SrTeSO6 (R3)

This crystal was modelled from SrS2O6 (R3) by replacing 50% of the S by Te in an ordered pattern.

Method
The geometry is from HSE06+D3 (VASP, 520 eV cutoff) under symmetry constraints. Values from r2SCAN+D3(BJ) (our DFT code), the machine-learned potential MACE-MPA-0+D3(BJ) and r2SCAN+D3(BJ)-ATM (our DFT code) follow a separate relaxation.

Computing times, on virtual CPUs of a shared AMD EPYC server
Method | k-points | One run
HSE06+D3 (VASP) | 3×3×3 | not given
r2SCAN+D3(BJ) (our DFT code) | 5×5×5 | 37 s on 1 CPU
r2SCAN+D3(BJ)-ATM (our DFT code) | 5×5×5 | 30 s on 1 CPU
DD-r2SCANH (our DFT code) | 3×3×3 | 78 s on 1 CPU
MACE-MPA-0+D3(BJ) | n/a | under 1 s on 1 CPU
One run is the wall time to compute the 9-atom cell from scratch, at fixed geometry with those k-points, plus any analysis of its bands, orbitals and charges, which differs between methods. One run of DD-r2SCANH (our DFT code) leaves out the run for its permittivity. Semilocal runs correct the energies, forces and stresses of HSE06+D3 (VASP) for a coarse k-mesh, and a single run's time leaves them out.

Spin-orbit coupling is left out of the properties listed below, though the crystal holds Te. The formation energy's elemental references include the S8 molecule. HSE06+D3 (VASP): In tests on layered crystals, this functional mostly had a layer's own lattice within 1%, but put the layers 2 to 3% too far apart. The HSE06+D3 k-mesh is coarse, which can put its gap about 0.05 eV off.

Structure
The crystal is trigonal, R3 (No. 146, hexagonal axes), with a = 6.178 Å, c = 18.175 Å. Its sites are O 9b (0.1880, 0.4036, 0.0869), 9b (0.3241, 0.2045, 0.2453); Te 3a (0, 0, 0.2679); S 3a (0, 0, 0.4034); Sr 3a (0, 0, 0.0003). Sr has 6 O at 2.45 to 2.67 Å; Te has 3 O at 1.80 Å; S has 3 O at 1.44 Å.

Stability
At 0 K, HSE06+D3 finds no imaginary vibration at the zone centre, though rVV10 in our DFT code finds almost no stiffness against one strain.

Properties
Property | HSE06+D3 | r2SCAN+D3(BJ) | MACE-MPA-0+D3(BJ) | r2SCAN+D3(BJ)-ATM
Band gap (eV) | 4.25 | 3.08 | n/a | 3.09
Formation energy (eV/atom) | n/a | −1.495 | −1.560 | −1.494
Volume per atom (Å³) | 22.25 | 21.41 | 20.79 | 21.56
Mean static permittivity | n/a | n/a | n/a | 4.1
Bulk modulus (GPa) | n/a | n/a | 15 | n/a
Harmonic-mean electron mass (m_e) | n/a | 1.093 | n/a | 1.096

In HSE06+D3 the gap is nearly direct. The hybrid DD-r2SCANH in our DFT code disagrees on the band gap, giving 6.87 eV.